Relaxed structures: Na2LaBiTe4

One point defect at a time was put into Na2LaBiTe4: Na vacancy (site 2 of 2); La-on-Na antisite (site 2 of 2); Bi interstitial. The perfect cell has 32 atoms. Its lattice was held, and the atoms relaxed.

Na2LaBiTe4 (P2/m), relaxed in r2SCAN+D4:
{"group": "P2/m", "cell": {"a": 7.881, "b": 4.553, "c": 7.919, "beta": 109.43}, "sites": [["Bi", "1g", 0.5, 0, 0.5], ["La", "1f", 0, 0.5, 0.5], ["Na", "1a", 0, 0, 0], ["Na", "1e", 0.5, 0.5, 0], ["Te", "2m", 0.2541, 0, 0.7442], ["Te", "2n", 0.2594, 0.5, 0.2582]]}

A neutral Na vacancy (site 2 of 2) in Na2LaBiTe4 (P2/m), 32-atom cell, relaxed in r2SCAN:
{"group": "C2/m", "cell": {"a": 15.83, "b": 18.28, "c": 9.189, "beta": 125.04}, "sites": [["Bi", "8j", 0.2467, 0.124, 0.4939], ["La", "2c", 0, 0, 0.5], ["La", "2d", 0, 0.5, 0.5], ["La", "4h", 0, 0.25, 0.5], ["Na", "2b", 0, 0.5, 0], ["Na", "4g", 0, 0.249, 0], ["Na", "8j", 0.2488, 0.1245, 0.0005], ["Te", "4i", 0.249, 0, 0.2612], ["Te", "4i", 0.25, 0, 0.7404], ["Te", "8j", 0.0049, 0.3751, 0.2566], ["Te", "8j", 0.0067, 0.1248, 0.2588], ["Te", "8j", 0.2498, 0.2493, 0.2593]]}

A neutral Na vacancy (site 2 of 2) in Na2LaBiTe4 (P2/m), 32-atom cell, relaxed in PBEsol:
{"group": "C2/m", "cell": {"a": 15.644, "b": 18.077, "c": 9.072, "beta": 125.04}, "sites": [["Bi", "8j", 0.2473, 0.1241, 0.4948], ["La", "2c", 0, 0, 0.5], ["La", "2d", 0, 0.5, 0.5], ["La", "4h", 0, 0.249, 0.5], ["Na", "2b", 0, 0.5, 0], ["Na", "4g", 0, 0.2488, 0], ["Na", "8j", 0.2489, 0.1246, 0.0006], ["Te", "4i", 0.2485, 0, 0.2591], ["Te", "4i", 0.2497, 0.5, 0.2592], ["Te", "8j", 0.0052, 0.3747, 0.2576], ["Te", "8j", 0.0061, 0.1239, 0.2572], ["Te", "8j", 0.2498, 0.2498, 0.259]]}

A neutral Na vacancy (site 2 of 2) in Na2LaBiTe4 (P2/m), 32-atom cell, relaxed in r2SCAN+D4:
{"group": "C2/m", "cell": {"a": 15.761, "b": 18.213, "c": 9.126, "beta": 125.08}, "sites": [["Bi", "8j", 0.2464, 0.124, 0.4934], ["La", "2c", 0, 0, 0.5], ["La", "2d", 0, 0.5, 0.5], ["La", "4h", 0, 0.2496, 0.5], ["Na", "2b", 0, 0.5, 0], ["Na", "4g", 0, 0.2492, 0], ["Na", "8j", 0.2491, 0.1246, 0.0005], ["Te", "4i", 0.248, 0, 0.258], ["Te", "4i", 0.2494, 0.5, 0.258], ["Te", "8j", 0.0045, 0.375, 0.2553], ["Te", "8j", 0.0058, 0.1244, 0.2559], ["Te", "8j", 0.2492, 0.2496, 0.2574]]}

A neutral La-on-Na antisite (site 2 of 2) in Na2LaBiTe4 (P2/m), 32-atom cell, relaxed in r2SCAN:
{"group": "C2/m", "cell": {"a": 15.83, "b": 18.28, "c": 9.189, "beta": 125.04}, "sites": [["Bi", "8j", 0.2435, 0.3733, 0.485], ["La", "2a", 0, 0, 0], ["La", "2c", 0, 0, 0.5], ["La", "2d", 0, 0.5, 0.5], ["La", "4h", 0, 0.2478, 0.5], ["Na", "2b", 0, 0.5, 0], ["Na", "4g", 0, 0.2515, 0], ["Na", "8j", 0.2488, 0.3742, 0.0018], ["Te", "4i", 0.2496, 0.5, 0.7446], ["Te", "4i", 0.2496, 0.5, 0.2605], ["Te", "8j", 0.0024, 0.1247, 0.2506], ["Te", "8j", 0.0044, 0.3743, 0.2573], ["Te", "8j", 0.2492, 0.2499, 0.7389]]}

A neutral La-on-Na antisite (site 2 of 2) in Na2LaBiTe4 (P2/m), 32-atom cell, relaxed in PBEsol:
{"group": "C2/m", "cell": {"a": 15.644, "b": 18.077, "c": 9.072, "beta": 125.04}, "sites": [["Bi", "8j", 0.2445, 0.3735, 0.4882], ["La", "2a", 0, 0, 0], ["La", "2c", 0, 0, 0.5], ["La", "2d", 0, 0.5, 0.5], ["La", "4h", 0, 0.248, 0.5], ["Na", "2b", 0, 0.5, 0], ["Na", "4g", 0, 0.252, 0], ["Na", "8j", 0.2493, 0.3743, 0.0025], ["Te", "4i", 0.2498, 0.5, 0.2601], ["Te", "4i", 0.2498, 0, 0.256], ["Te", "8j", 0.004, 0.1248, 0.2522], ["Te", "8j", 0.0041, 0.3745, 0.2574], ["Te", "8j", 0.2496, 0.2502, 0.7397]]}

A neutral La-on-Na antisite (site 2 of 2) in Na2LaBiTe4 (P2/m), 32-atom cell, relaxed in r2SCAN+D4:
{"group": "C2/m", "cell": {"a": 15.761, "b": 18.213, "c": 9.126, "beta": 125.08}, "sites": [["Bi", "8j", 0.2436, 0.3734, 0.4844], ["La", "2a", 0, 0, 0], ["La", "2c", 0, 0, 0.5], ["La", "2d", 0, 0.5, 0.5], ["La", "4h", 0, 0.2484, 0.5], ["Na", "2b", 0, 0.5, 0], ["Na", "4g", 0, 0.2515, 0], ["Na", "8j", 0.2488, 0.374, 0.0016], ["Te", "4i", 0.2491, 0.5, 0.2578], ["Te", "4i", 0.2496, 0.5, 0.7449], ["Te", "8j", 0.0019, 0.1251, 0.2497], ["Te", "8j", 0.0036, 0.3745, 0.255], ["Te", "8j", 0.2499, 0.2502, 0.7408]]}

A neutral Bi interstitial in Na2LaBiTe4 (P2/m), 32-atom cell, spin-polarized, relaxed in r2SCAN:
33
Lattice="5.2709 0 7.5274 -7.9148 9.1399 -0.0049 -7.9148 -9.1399 -0.0049" pbc="T T T"
Na -11.853 -2.503 -0.003
Na -0.158 -0.069 0.032
Na -11.853 2.364 -0.003
Te -6.537 -2.98 1.602
Te -6.537 2.841 1.602
Te -10.543 -0.069 1.729
Te -6.491 -6.99 1.888
Te -2.542 -0.069 1.894
Te -10.516 4.51 1.878
Te -2.601 4.492 1.883
Te -6.491 6.852 1.888
Bi -5.873 -0.069 2.061
La -9.027 -2.322 3.515
La -9.027 2.183 3.515
Bi -5.213 -4.81 3.655
La -1.253 -2.355 3.709
Bi -13.106 -0.069 3.652
La -1.253 2.217 3.709
Bi -5.213 4.672 3.655
Bi -5.363 -0.069 5.049
Te -3.823 -7.027 5.4
Te -7.776 -4.6 5.45
Te -7.776 4.461 5.45
Te -3.823 6.888 5.4
Te -3.857 -2.663 5.595
Te 0.138 -0.069 5.56
Te -3.857 2.525 5.595
Te -8.24 -0.069 5.741
Na -2.717 -0.069 7.207
Na -2.667 -4.985 7.357
Na 1.488 -2.414 7.389
Na 1.488 2.275 7.389
Na -2.667 4.846 7.357

A neutral Bi interstitial in Na2LaBiTe4 (P2/m), 32-atom cell, spin-polarized, relaxed in PBEsol:
33
Lattice="5.2065 0 7.429 -7.8218 9.0384 -0.0023 -7.8218 -9.0384 -0.0023" pbc="T T T"
Na -11.723 -2.476 0.02
Na -11.723 2.34 0.02
Na -0.225 -0.068 0.078
Te -6.44 -2.955 1.529
Te -6.44 2.818 1.529
Te -10.417 -0.068 1.69
Te -6.45 -6.894 1.853
Te -2.555 -0.068 1.945
Te -2.549 4.441 1.88
Te -10.371 4.46 1.877
Te -6.45 6.757 1.853
Bi -5.774 -0.068 2.028
La -8.869 -2.275 3.441
La -8.869 2.138 3.441
Bi -5.139 -4.751 3.623
Bi -12.97 -0.068 3.56
Bi -5.139 4.614 3.623
La -1.23 -2.336 3.7
La -1.23 2.199 3.7
Bi -5.358 -0.068 5.027
Te -3.745 -6.974 5.285
Te -3.745 6.837 5.285
Te -7.69 -4.529 5.391
Te -7.69 4.392 5.391
Te -3.829 -2.634 5.536
Te 0.156 -0.068 5.514
Te -3.829 2.498 5.536
Te -8.236 -0.068 5.689
Na -2.676 -0.068 7.105
Na -2.668 -4.955 7.248
Na -2.668 4.818 7.248
Na 1.51 -2.397 7.283
Na 1.51 2.261 7.283

A neutral Bi interstitial in Na2LaBiTe4 (P2/m), 32-atom cell, spin-polarized, relaxed in r2SCAN+D4:
33
Lattice="5.2446 0 7.469 -7.8807 9.1064 -0.0011 -7.8807 -9.1064 -0.0011" pbc="T T T"
Na -11.805 -2.488 0.002
Na -0.166 -0.069 0.04
Na -11.805 2.35 0.002
Te -6.503 -2.974 1.576
Te -6.503 2.836 1.576
Te -10.5 -0.069 1.703
Te -6.472 -6.968 1.864
Te -2.546 -0.069 1.886
Te -10.47 4.492 1.858
Te -2.589 4.477 1.86
Te -6.472 6.83 1.864
Bi -5.855 -0.069 2.035
La -8.979 -2.309 3.487
La -8.979 2.171 3.487
Bi -5.19 -4.794 3.633
Bi -13.051 -0.069 3.625
Bi -5.19 4.656 3.633
La -1.252 -2.349 3.689
La -1.252 2.211 3.689
Bi -5.342 -0.069 5.017
Te -3.801 -7.007 5.369
Te -7.745 -4.58 5.427
Te -7.745 4.442 5.427
Te -3.801 6.869 5.369
Te 0.137 -0.069 5.535
Te -3.847 -2.662 5.571
Te -3.847 2.524 5.571
Te -8.207 -0.069 5.716
Na -2.714 -0.069 7.146
Na -2.66 -4.976 7.304
Na 1.483 -2.403 7.334
Na 1.483 2.265 7.334
Na -2.66 4.838 7.304
